Relaxed structures: SnGeSeTe

The amount of Bi in strained SnGeSeTe was varied, by putting it in place of one Sn atom in cells of 32 and 16 atoms. In each cell the atoms and the lattice normal to the strained plane relaxed.

SnGeSeTe (Pmn21), under -3% of biaxial strain in the (010) plane (on the ordered crystal's own axes), relaxed in rev-vdW-DF2 (VASP):
{"group": "Pmn2_1", "cell": {"a": 4.076, "b": 12.011, "c": 4.337}, "sites": [["Ge", "2a", 0, 0.1132, 0.4433], ["Se", "2a", 0, 0.3994, 0.0039], ["Sn", "2a", 0, 0.6288, 0.0474], ["Te", "2a", 0, 0.8833, 0.5055]]}

SnGeSeTe (Pmn21), under -3% of biaxial strain in the (010) plane (on the ordered crystal's own axes), relaxed in r2SCAN+rVV10 (VASP):
{"group": "Pmn2_1", "cell": {"a": 4.076, "b": 12.014, "c": 4.337}, "sites": [["Ge", "2a", 0, 0.1127, 0.4341], ["Se", "2a", 0, 0.4017, 0.998], ["Sn", "2a", 0, 0.6279, 0.0609], ["Te", "2a", 0, 0.8859, 0.5071]]}

SnGeSeTe (Pmn21), under -3% of biaxial strain in the (010) plane (on the ordered crystal's own axes), relaxed in vdW-DF-cx (SIESTA):
{"group": "Pmn2_1", "cell": {"a": 4.076, "b": 11.806, "c": 4.337}, "sites": [["Ge", "2a", 0, 0.1268, 0.4348], ["Se", "2a", 0, 0.3966, 0.0167], ["Sn", "2a", 0, 0.6328, 0.053], ["Te", "2a", 0, 0.8893, 0.4955]]}

Bi substituting for Sn in SnGeSeTe (Pmn21), under -3% of biaxial strain in the (010) plane (on the ordered crystal's own axes), 12.5% Bi, relaxed in rev-vdW-DF2 (VASP):
32
Lattice="8.6738 0 -0.0041 4.3369 8.1527 -0.0021 -0.0061 0 11.9134" pbc="T T T"
Te 4.328 2.03 1.306
Te 8.655 2.038 1.29
Te 4.318 6.115 1.292
Te 8.665 6.123 1.304
Ge 1.865 0 1.543
Ge 6.251 0 1.532
Ge 6.224 4.075 1.464
Ge 10.561 4.077 1.462
Sn 2.414 2.028 4.371
Sn 6.735 2.048 4.358
Sn 6.75 6.124 4.369
Sn 11.072 6.105 4.356
Se 0.057 0 4.625
Se 4.391 0 4.784
Se 4.387 4.065 4.756
Se 8.724 4.088 4.754
Se 2.19 2.027 7.188
Se 6.6 2.027 7.17
Se 6.526 6.126 7.186
Se 10.937 6.125 7.168
Bi 0.194 0 7.472
Sn 8.906 4.047 7.524
Sn 4.569 4.105 7.526
Sn 4.599 0 7.555
Ge 4.041 2.029 10.439
Ge 8.395 2.024 10.409
Ge 4.058 6.129 10.411
Ge 8.378 6.124 10.437
Te 2.13 0 10.639
Te 6.494 0 10.646
Te 6.488 4.072 10.595
Te 10.825 4.081 10.593

Bi substituting for Sn in SnGeSeTe (Pmn21), under -3% of biaxial strain in the (010) plane (on the ordered crystal's own axes), 12.5% Bi, relaxed in r2SCAN+rVV10 (VASP):
32
Lattice="8.6738 0 0.0001 4.3369 8.1527 0.0001 -0.0002 0 11.9357" pbc="T T T"
Te 4.352 2.031 1.312
Te 8.676 2.038 1.293
Te 4.339 6.114 1.293
Te 8.689 6.122 1.312
Ge 6.204 4.075 1.428
Ge 10.541 4.078 1.428
Ge 1.839 0 1.514
Ge 6.23 0 1.494
Sn 2.45 2.018 4.396
Sn 6.785 2.054 4.383
Sn 6.787 6.135 4.396
Sn 11.122 6.098 4.383
Se 0.021 0 4.649
Se 4.352 0 4.818
Se 4.347 4.056 4.795
Se 8.684 4.096 4.795
Se 2.145 2.027 7.176
Se 6.57 2.022 7.16
Se 6.482 6.126 7.176
Se 10.907 6.131 7.16
Bi 0.219 0 7.479
Sn 4.611 4.094 7.527
Sn 8.948 4.059 7.527
Sn 4.65 0 7.552
Ge 4.026 2.028 10.507
Ge 8.384 2.022 10.469
Ge 4.047 6.13 10.469
Ge 8.362 6.124 10.507
Te 2.182 4.082 10.621
Te 6.519 4.071 10.621
Te 2.156 0 10.666
Te 6.523 0 10.665

Bi substituting for Sn in SnGeSeTe (Pmn21), under -3% of biaxial strain in the (010) plane (on the ordered crystal's own axes), 12.5% Bi, relaxed in vdW-DF-cx (SIESTA):
32
Lattice="8.6738 0 -0.0007 4.3369 8.1527 -0.0003 -0.0015 0 11.836" pbc="T T T"
Te 4.325 2.027 1.288
Te 8.649 2.041 1.288
Te 4.312 6.112 1.288
Te 8.661 6.125 1.288
Ge 6.235 4.073 1.517
Ge 10.572 4.08 1.516
Ge 1.877 0 1.573
Ge 6.267 0 1.563
Sn 2.393 2.037 4.314
Sn 6.707 2.047 4.31
Sn 6.73 6.116 4.313
Sn 11.044 6.106 4.309
Se 0.08 0 4.57
Se 4.412 0 4.744
Se 4.41 4.07 4.725
Se 8.747 4.083 4.725
Se 2.215 2.029 7.149
Se 6.614 2.028 7.139
Se 6.552 6.124 7.149
Se 10.951 6.125 7.139
Bi 0.182 0 7.437
Sn 4.561 0 7.536
Sn 8.882 4.047 7.517
Sn 4.545 4.106 7.517
Ge 4.059 2.029 10.315
Ge 8.413 2.03 10.304
Ge 4.076 6.122 10.304
Ge 8.396 6.124 10.315
Te 6.488 4.074 10.54
Te 10.825 4.079 10.54
Te 2.127 0 10.557
Te 6.497 0 10.573

Bi substituting for Sn in SnGeSeTe (Pmn21), under -3% of biaxial strain in the (010) plane (on the ordered crystal's own axes), 25% Bi, relaxed in rev-vdW-DF2 (VASP) (doubtful):
16
Lattice="-4.3367 -4.0763 0.009 -4.3367 4.0763 0.009 0.0259 0 -11.9018" pbc="T T T"
Te -4.343 -2.032 -10.621
Te -4.343 2.032 -10.621
Ge -2.42 0 -10.366
Ge -6.815 0 -10.316
Sn -6.252 -2.024 -7.586
Sn -6.252 2.024 -7.586
Se -8.57 0 -7.156
Se -4.286 0 -7.136
Se -6.404 -2.082 -4.739
Se -6.404 2.082 -4.739
Sn -4.103 0 -4.353
Bi -8.314 0 -4.301
Ge -4.639 -2.041 -1.503
Ge -4.639 2.041 -1.503
Te -6.55 0 -1.257
Te -2.191 0 -1.251

Bi substituting for Sn in SnGeSeTe (Pmn21), under -3% of biaxial strain in the (010) plane (on the ordered crystal's own axes), 25% Bi, relaxed in r2SCAN+rVV10 (VASP):
16
Lattice="-4.3367 -4.0763 0.006 -4.3367 4.0763 0.006 0.0177 0 -11.9085" pbc="T T T"
Te -4.328 -2.04 -10.623
Te -4.328 2.04 -10.623
Ge -6.831 0 -10.372
Ge -2.458 0 -10.422
Sn -6.221 -2.021 -7.568
Sn -6.221 2.021 -7.568
Se -8.612 0 -7.161
Se -4.326 0 -7.13
Se -6.447 -2.082 -4.756
Se -6.447 2.082 -4.756
Sn -4.081 0 -4.388
Bi -8.304 0 -4.328
Ge -4.651 -2.043 -1.462
Ge -4.651 2.043 -1.462
Te -6.52 0 -1.27
Te -2.168 0 -1.261

Bi substituting for Sn in SnGeSeTe (Pmn21), under -3% of biaxial strain in the (010) plane (on the ordered crystal's own axes), 25% Bi, relaxed in vdW-DF-cx (SIESTA):
16
Lattice="-4.3367 -4.0763 0.0024 -4.3367 4.0763 0.0024 0.0084 0 -11.8385" pbc="T T T"
Te -4.365 -2.03 -10.574
Te -4.365 2.03 -10.574
Ge -2.421 0 -10.269
Ge -6.818 0 -10.227
Sn -6.278 -2.034 -7.574
Sn -6.278 2.034 -7.574
Se -8.568 0 -7.153
Se -4.276 0 -7.107
Se -6.402 -2.083 -4.717
Se -6.402 2.083 -4.717
Bi -8.357 0 -4.273
Sn -4.132 0 -4.302
Ge -4.628 -2.037 -1.547
Ge -4.628 2.037 -1.547
Te -6.553 0 -1.257
Te -2.196 0 -1.247
